Relaxed structures: WP

Films of WP with (010) faces were cut to different thicknesses. Each has the bulk's composition, and bare surfaces. The in-plane lattice was held at the bulk's, and all atoms relaxed.

The (010) surface of WP (Pnma), 4.8 Å film, relaxed in r2SCAN:
12
Lattice="6.2038 0 0 0 5.7418 0 0 0 16.2263" pbc="T T F"
P 2.746 1.132 6.37
P 0.356 4.003 6.37
W 4.988 0.038 6.773
W 4.317 2.909 6.773
P 5.887 1.775 8.113
W 1.957 2.748 8.113
P 3.419 4.646 8.113
W 1.145 5.619 8.113
W 4.988 0.038 9.453
W 4.317 2.909 9.453
P 2.746 1.132 9.856
P 0.356 4.003 9.856

The (010) surface of WP (Pnma), 4.8 Å film, relaxed in PBEsol:
12
Lattice="6.22 0 0 0 5.6913 0 0 0 16.2263" pbc="T T F"
P 2.764 1.077 6.425
P 0.345 3.922 6.425
W 5.017 0.047 6.766
W 4.313 2.893 6.766
P 5.909 1.814 8.113
W 1.969 2.743 8.113
P 3.421 4.66 8.113
W 1.141 5.589 8.113
W 5.017 0.047 9.46
W 4.313 2.893 9.46
P 2.764 1.077 9.801
P 0.345 3.922 9.801

The (010) surface of WP (Pnma), 6.5 Å film, relaxed in r2SCAN:
16
Lattice="6.2038 0 0 0 5.7418 0 0 0 17.8395" pbc="T T F"
P 2.762 1.135 6.41
P 0.34 4.006 6.41
W 4.978 0.028 6.726
W 4.328 2.899 6.726
P 5.837 1.811 8.104
W 1.943 2.781 8.14
P 3.468 4.682 8.104
W 1.159 5.652 8.14
W 5.045 0.09 9.699
P 2.735 1.06 9.735
W 4.26 2.961 9.699
P 0.366 3.931 9.735
W 1.876 2.843 11.113
W 1.226 5.714 11.113
P 5.864 1.736 11.429
P 3.442 4.606 11.429

The (010) surface of WP (Pnma), 6.5 Å film, relaxed in PBEsol:
16
Lattice="6.22 0 0 0 5.6913 0 0 0 17.8395" pbc="T T F"
P 2.775 1.064 6.479
P 0.335 3.91 6.479
W 5.001 0.027 6.741
W 4.329 2.872 6.741
P 5.867 1.821 8.105
W 1.952 2.76 8.144
P 3.463 4.666 8.105
W 1.158 5.605 8.144
W 5.062 0.086 9.695
P 2.757 1.025 9.734
W 4.268 2.932 9.695
P 0.353 3.871 9.734
W 1.891 2.819 11.099
W 1.219 5.665 11.099
P 5.885 1.782 11.36
P 3.445 4.627 11.36

The (010) surface of WP (Pnma), 8.1 Å film, relaxed in r2SCAN:
20
Lattice="6.2038 0 0 0 5.7418 0 0 0 19.4527" pbc="T T F"
P 2.743 1.13 6.395
P 0.359 4.001 6.395
W 4.978 0.01 6.705
W 4.328 2.881 6.705
P 5.816 1.777 8.089
W 1.929 2.803 8.063
P 3.49 4.648 8.089
W 1.173 5.674 8.063
W 5.057 0.084 9.726
P 2.673 1.08 9.726
W 4.248 2.955 9.726
P 0.429 3.951 9.726
P 5.816 1.777 11.363
W 1.929 2.803 11.389
P 3.49 4.648 11.363
W 1.173 5.674 11.389
W 4.978 0.01 12.747
W 4.328 2.881 12.747
P 2.743 1.13 13.057
P 0.359 4.001 13.057

The (010) surface of WP (Pnma), 8.1 Å film, relaxed in PBEsol:
20
Lattice="6.22 0 0 0 5.6913 0 0 0 19.4527" pbc="T T F"
P 2.761 1.072 6.479
P 0.349 3.918 6.479
W 5.003 0.019 6.716
W 4.327 2.865 6.716
P 5.851 1.808 8.1
W 1.944 2.783 8.102
P 3.479 4.654 8.1
W 1.166 5.629 8.102
W 5.07 0.088 9.726
P 2.707 1.04 9.726
W 4.26 2.934 9.726
P 0.403 3.886 9.726
P 5.851 1.808 11.353
W 1.944 2.783 11.351
P 3.479 4.654 11.353
W 1.166 5.629 11.351
W 5.003 0.019 12.736
W 4.327 2.865 12.736
P 2.761 1.072 12.973
P 0.349 3.918 12.973

The (010) surface of WP (Pnma), 9.7 Å film, relaxed in r2SCAN:
24
Lattice="6.2038 0 0 0 5.7418 0 0 0 21.0658" pbc="T T F"
P 2.755 1.125 6.38
P 0.347 3.996 6.38
W 4.985 0.029 6.713
W 4.32 2.9 6.713
P 5.845 1.818 8.074
W 1.951 2.8 8.058
P 3.461 4.689 8.074
W 1.151 5.671 8.058
W 5.03 0.08 9.667
P 2.671 1.079 9.708
W 4.275 2.951 9.667
P 0.431 3.95 9.708
P 5.773 1.792 11.358
W 1.929 2.791 11.398
P 3.533 4.663 11.358
W 1.173 5.662 11.398
W 5.053 0.071 13.008
P 2.743 1.053 12.992
W 4.253 2.942 13.008
P 0.359 3.924 12.992
W 1.884 2.842 14.353
W 1.218 5.713 14.353
P 5.857 1.746 14.685
P 3.449 4.617 14.685

The (010) surface of WP (Pnma), 9.7 Å film, relaxed in PBEsol:
24
Lattice="6.22 0 0 0 5.6913 0 0 0 21.0658" pbc="T T F"
P 2.769 1.068 6.465
P 0.341 3.914 6.465
W 5.005 0.029 6.742
W 4.325 2.875 6.742
P 5.872 1.827 8.1
W 1.958 2.776 8.098
P 3.458 4.673 8.1
W 1.152 5.622 8.098
W 5.043 0.077 9.687
P 2.699 1.043 9.722
W 4.287 2.923 9.687
P 0.411 3.889 9.722
P 5.809 1.803 11.344
P 3.521 4.648 11.344
W 1.933 2.768 11.378
W 1.177 5.614 11.378
W 5.068 0.069 12.968
P 2.762 1.019 12.966
W 4.262 2.915 12.968
P 0.348 3.864 12.966
W 1.895 2.817 14.324
W 1.215 5.662 14.324
P 5.879 1.777 14.601
P 3.451 4.623 14.601
